Relaxed structures: LiSrBi

Films of LiSrBi with (100) faces were cut to different thicknesses. Each has the bulk's composition, and bare surfaces. Indices refer to the conventional cell of the ordered crystal (P4/nmm). The in-plane lattice was held at the bulk's, and all atoms relaxed.

LiSrBi (P4/nmm), relaxed in PBEsol (our DFT code):
{"group": "P4/nmm", "origin": 2, "cell": {"a": 4.786, "c": 7.461}, "sites": [["Bi", "2c", 0.25, 0.25, 0.2238], ["Li", "2a", 0.25, 0.75, 0], ["Sr", "2c", 0.25, 0.25, 0.6808]]}

The (100) surface of LiSrBi (P4/nmm), 4.8 Å film, relaxed in PBEsol (our DFT code):
6
Lattice="4.7863 0 0 0 7.4612 0 0 0 15.3932" pbc="T T F"
Sr 2.393 2.496 6.564
Li 0 7.183 6.577
Bi 2.393 5.774 6.739
Bi 0 1.687 8.654
Li 2.393 0.278 8.817
Sr 0 4.966 8.83

The (100) surface of LiSrBi (P4/nmm), 4.8 Å film, relaxed in r2SCAN (VASP):
6
Lattice="4.8359 0 0 0 7.5293 0 0 0 15.3932" pbc="T T F"
Sr 2.418 2.534 6.54
Li 0 7.226 6.631
Bi 2.418 5.827 6.741
Bi 0 1.703 8.652
Li 2.418 0.303 8.762
Sr 0 4.995 8.853

The (100) surface of LiSrBi (P4/nmm), 7.2 Å film, relaxed in PBEsol (our DFT code):
9
Lattice="4.7863 0 0 0 7.4612 0 0 0 17.7864" pbc="T T F"
Li 0 6.324 5.383
Bi 2.393 6.102 6.485
Sr 2.393 2.673 6.701
Li 2.393 0.251 8.893
Bi 0 2.013 8.893
Sr 0 5.557 8.893
Sr 2.393 2.673 11.085
Bi 2.393 6.102 11.301
Li 0 6.324 12.403

The (100) surface of LiSrBi (P4/nmm), 7.2 Å film, relaxed in r2SCAN (VASP):
9
Lattice="4.8359 0 0 0 7.5293 0 0 0 17.7864" pbc="T T F"
Li 0 6.353 5.354
Bi 2.418 6.164 6.441
Sr 2.418 2.697 6.681
Li 2.418 0.247 8.893
Bi 0 2.065 8.893
Sr 0 5.626 8.893
Sr 2.418 2.697 11.106
Bi 2.418 6.164 11.345
Li 0 6.353 12.433

The (100) surface of LiSrBi (P4/nmm), 9.6 Å film, relaxed in PBEsol (our DFT code):
12
Lattice="4.7863 0 0 0 7.4612 0 0 0 20.1795" pbc="T T F"
Li 0 7.017 6.453
Sr 2.393 2.414 6.642
Bi 2.393 5.704 6.597
Bi 0 1.603 8.767
Li 2.393 7.386 8.875
Sr 0 5.044 8.96
Sr 2.393 2.417 11.219
Li 0 0.076 11.305
Bi 2.393 5.858 11.413
Sr 0 5.047 13.537
Bi 0 1.757 13.582
Li 2.393 0.444 13.727

The (100) surface of LiSrBi (P4/nmm), 9.6 Å film, relaxed in r2SCAN (VASP):
12
Lattice="4.8359 0 0 0 7.5293 0 0 0 20.1795" pbc="T T F"
Li 0 7.024 6.403
Sr 2.418 2.433 6.607
Bi 2.418 5.757 6.562
Bi 0 1.619 8.75
Sr 0 5.092 8.949
Li 2.418 7.452 8.856
Sr 2.418 2.438 11.231
Li 0 0.078 11.324
Bi 2.418 5.91 11.43
Bi 0 1.772 13.618
Sr 0 5.097 13.573
Li 2.418 0.505 13.777

The (100) surface of LiSrBi (P4/nmm), 12.0 Å film, relaxed in PBEsol (our DFT code):
15
Lattice="4.7863 0 0 0 7.4612 0 0 0 22.5727" pbc="T T F"
Li 0 7.091 6.351
Bi 2.393 5.832 6.517
Sr 2.393 2.513 6.669
Bi 0 1.705 8.834
Sr 0 5.148 8.901
Li 2.393 7.454 8.856
Li 0 0.037 11.286
Sr 2.393 2.443 11.286
Bi 2.393 5.895 11.286
Bi 0 1.705 13.739
Sr 0 5.148 13.672
Li 2.393 7.454 13.716
Sr 2.393 2.513 15.904
Bi 2.393 5.832 16.056
Li 0 7.091 16.221
